Trigonal ZrMo3Se5Te3 from first principles

This crystal was built from ZrPt3Se5Te3 (P3m1; itself made from PtSe2 by substitution) by replacing Pt by Mo.

Method
Structure relaxed by rev-vdW-DF2 in the program VASP.

Computing times, on virtual CPUs of a shared server
Method | k-points | One run
rev-vdW-DF2 (VASP) | 10×10×2 | 5 min on 16 CPUs
One run is the wall time to compute the 12-atom cell from scratch, at fixed geometry with those k-points, plus any analysis of its bands, orbitals and charges, which differs between methods.

The cell's proportions changed by 35% as it relaxed. A machine-learned potential finds that this structure, once disturbed, distorts and gains at least 112 meV per atom.

Structure
The crystal is trigonal (P3m1). Its primitive cell in extended XYZ format, in Å:
12
Lattice="-1.7549 3.0396 0 -1.7549 -3.0396 0 0 0 25.8257" pbc="T T T"
Se -1.755 1.013 4.729
Se -1.755 -1.013 1.915
Se -1.755 -1.013 7.929
Se -1.755 -1.013 14.481
Se -1.755 1.013 24.303
Zr 0 0 0.197
Te -1.755 1.013 11.025
Te -1.755 1.013 17.557
Te -1.755 -1.013 21.258
Mo 0 0 6.329
Mo 0 0 12.91
Mo 0 0 19.408

Zr has 6 Se at 2.66 Å.

Properties
Property | rev-vdW-DF2
Formation energy (eV/atom) | −0.503
Volume per atom (Å³) | 22.96

It has no band gap in rev-vdW-DF2.